Relaxed structures: Mn2FeGe

Films of Mn2FeGe with (100) faces were cut to different thicknesses. Each has the bulk's composition, and bare surfaces. Indices refer to the conventional cell of the ordered crystal (Ama2). On the hexagonal axes of the simpler crystal in which Mn and Fe aren't told apart, (100) is of the type {0001}. The in-plane lattice was held at the bulk's, and all atoms relaxed.

The (100) surface of Mn2FeGe (Ama2), 6.2 Å film, spin-polarized, relaxed in PBEsol (VASP) (doubtful):
12
Lattice="5.0728 -0.0023 0 -2.5271 4.39 0 0 0 17.1143" pbc="T T F"
Ge 2.533 1.477 6.265
Mn 0.006 1.389 6.613
Fe -1.304 3.693 6.593
Mn 1.306 3.681 6.567
Mn 1.33 0.698 8.557
Mn 3.731 0.771 8.557
Ge 0.045 2.899 8.557
Fe 2.585 2.96 8.557
Mn 0.006 1.389 10.501
Fe -1.304 3.693 10.521
Mn 1.306 3.681 10.547
Ge 2.533 1.477 10.85

The (100) surface of Mn2FeGe (Ama2), 8.2 Å film, spin-polarized, relaxed in PBEsol (VASP):
16
Lattice="5.0728 -0.0023 0 -2.5271 4.39 0 0 0 19.1715" pbc="T T F"
Ge 2.516 1.427 6.317
Mn 1.231 3.605 6.527
Mn -0.023 1.344 6.64
Fe -1.311 3.622 6.576
Mn 1.245 0.742 8.528
Mn 3.819 0.735 8.559
Ge -0.012 2.947 8.603
Fe 2.531 3.023 8.551
Mn -0.008 1.454 10.612
Ge 2.53 1.489 10.569
Fe -1.339 3.717 10.621
Mn 1.279 3.683 10.643
Mn 3.923 0.693 12.532
Mn 1.337 0.743 12.644
Fe 2.599 2.95 12.596
Ge 0.048 2.929 12.855
